Relaxed structures: CaCd5O6

In CaCd5O6, one O atom in 12 (next to 2 Ca and 4 Cd) was replaced by H, N or S. All runs used one cell of 24 atoms, in which the atoms and the lattice relaxed.

CaCd5O6 (C2/m), relaxed in PBE (VASP):
{"group": "C2/m", "cell": {"a": 17.542, "b": 3.401, "c": 5.857, "beta": 109.39}, "sites": [["Ca", "2c", 0, 0, 0.5], ["Cd", "2b", 0, 0.5, 0], ["Cd", "4i", 0.1659, 0, 0.3331], ["Cd", "4i", 0.1677, 0.5, 0.8351], ["O", "4i", 0.0826, 0.5, 0.418], ["O", "4i", 0.0834, 0, 0.9178], ["O", "4i", 0.2497, 0, 0.7498]]}

H substituting for O (next to 2 Ca and 4 Cd) in CaCd5O6 (C2/m), 1 in 12, relaxed in PBE (VASP):
24
Lattice="-1.9682 -3.4251 5.5236 1.9694 -3.4258 -5.5236 8.8316 -1.7142 -0.0099" pbc="T T T"
O 5.933 -5.157 -4.108
Cd 4.242 -3.43 -3.715
Ca 1.056 -3.371 -2.786
O 8.202 -3.427 -2.315
H 8.275 -6.858 -2.122
Cd 6.49 -5.078 -1.828
O 4.839 -3.421 -1.412
Cd 3.275 -5.149 -0.915
Cd 3.288 -1.7 -0.903
O 1.615 -3.431 -0.471
Cd 8.831 -6.85 -0.064
Cd 0.002 -1.716 0
O 7.173 -5.118 0.449
O 7.179 -1.736 0.45
Cd 5.541 -6.851 0.898
Cd 5.517 -3.426 0.86
O 3.968 -5.12 1.411
Cd 2.29 -3.422 1.823
O 0.624 -5.137 2.269
O 0.589 -1.715 2.31
Ca -0.915 -3.481 2.729
Cd 4.526 -5.195 3.691
O 2.985 -3.427 4.114
O -0.334 -3.424 5.048

N substituting for O (next to 2 Ca and 4 Cd) in CaCd5O6 (C2/m), 1 in 12, spin-polarized, relaxed in PBE (VASP):
24
Lattice="-1.9551 -3.4056 5.5147 1.9535 -3.4076 -5.5165 8.8018 -1.7012 0.0023" pbc="T T T"
O 9.114 -5.118 -5.033
Cd 4.231 -3.409 -3.686
O 2.6 -5.104 -3.205
Ca 1 -3.394 -2.76
N 8.068 -6.812 -2.274
O 8.178 -3.406 -2.307
Cd 6.538 -5.118 -1.836
O 4.953 -3.402 -1.364
Cd 3.272 -5.107 -0.913
Cd 3.281 -1.705 -0.91
O 1.659 -3.388 -0.461
Cd 8.796 -6.813 -0.032
Cd 8.796 -3.403 -0.001
O 7.178 -5.1 0.476
Cd 5.527 -6.812 0.911
Cd 5.533 -3.407 0.946
O 3.895 -5.122 1.35
O 3.896 -1.69 1.365
Cd 2.281 -3.403 1.834
O 0.644 -5.113 2.265
Ca -0.95 -3.419 2.757
Cd 4.586 -5.098 3.678
O 2.868 -3.411 4.147
O -0.343 -3.419 5.06

S substituting for O (next to 2 Ca and 4 Cd) in CaCd5O6 (C2/m), 1 in 12, relaxed in PBE (VASP):
24
Lattice="-1.9892 -3.4658 5.589 1.9938 -3.4713 -5.5908 8.8992 -1.7402 -0.0229" pbc="T T T"
O 5.935 -5.177 -4.211
Cd 4.302 -3.501 -3.793
O 2.659 -5.201 -3.258
Ca 1.131 -3.389 -2.824
O 8.319 -3.477 -2.377
S 8.118 -6.944 -2.297
Cd 6.51 -5.08 -1.844
O 4.916 -3.47 -1.428
Cd 3.269 -5.236 -0.928
Cd 3.299 -1.708 -0.884
O 1.715 -3.437 -0.46
Cd 8.879 -3.474 -0.045
Cd 0.073 -5.195 0.101
O 7.263 -5.182 0.465
O 7.241 -1.761 0.473
Cd 5.554 -3.477 0.809
Cd 5.627 -6.938 0.905
O 3.925 -5.238 1.342
Cd 2.367 -3.447 1.861
O 0.712 -5.203 2.303
Ca -0.863 -3.547 2.756
Cd 4.509 -5.327 3.738
O 2.851 -3.477 4.205
O -0.366 -3.501 5.117
